Computed properties of BeZn5S4Te2 (Cm)

This crystal was modelled from HgZn5S4Te2 (Cm; itself made from ZnS by substitution) by replacing Hg by Cd, then replacing Cd by Be.

How was it computed?
We optimised the atoms and lattice with plane-wave r2SCAN in our DFT code, keeping the symmetry. We then ran the hybrid HSE06 (our DFT code) on the result. For comparison we relaxed it with PBEsol (our DFT code).

Computing times, on virtual CPUs of a shared AMD EPYC server
Method | k-points | One run
r2SCAN (our DFT code) | 7×7×3 | 2.2 min on 1 CPU
PBEsol (our DFT code) | 7×7×3 | 98 s on 1 CPU
OFR2 (VASP) | 7×7×3 | not given
GLLB-SC (GPAW) | 7×7×3 | not given
HSE06 (our DFT code) | 4×4×2 | 58 s on 2 CPUs
DD-r2SCANH (our DFT code) | 4×4×2 | 86 s on 2 CPUs
One run is the wall time to compute the 12-atom cell from scratch, at fixed geometry with those k-points, plus any analysis of its bands, orbitals and charges, which differs between methods. One run of DD-r2SCANH (our DFT code) leaves out the run for its permittivity.

Spin-orbit coupling is left out of the properties listed below, though the crystal holds Te. The formation energy's elemental references include the S8 molecule.

Where are the atoms?
Monoclinic, Cm (No. 8), with a = 14.512 Å, b = 3.925 Å, c = 9.403 Å, β = 106.0°
S 2a (0.9828, 0, 0.357), 2a (0.2669, 0, 0.436), 2a (0.6577, 0, 0.658), 2a (0.9241, 0, 0.710)
Zn 2a (0.1145, 0, 0.256), 2a (0.3878, 0, 0.308), 2a (0.0592, 0, 0.607), 2a (0.4406, 0, 0.855), 2a (0.7153, 0, 0.914)
Te 2a (0.3237, 0, 0.016), 2a (0.5969, 0, 0.073)
Be 2a (0.7804, 0, 0.561)

What does the calculation predict?
Property | Method and value
Band gap (eV) | r2SCAN gives 1.42, HSE06 gives 1.90, PBEsol gives 0.91
Formation energy (eV/atom) | r2SCAN gives −0.781, PBEsol gives −0.630
Volume per atom (Å³) | r2SCAN gives 21.45, PBEsol gives 20.98
Mean static permittivity | r2SCAN gives 9.6
Bulk modulus (GPa) | PBEsol gives 67
Harmonic-mean electron mass (m_e) | r2SCAN gives 0.207

In r2SCAN the gap is indirect; the valence edge is mainly Te p; the conduction edge is mainly Zn s and S s.

What is known of its stability?
At 0 K, r2SCAN finds no imaginary vibration at the zone centre.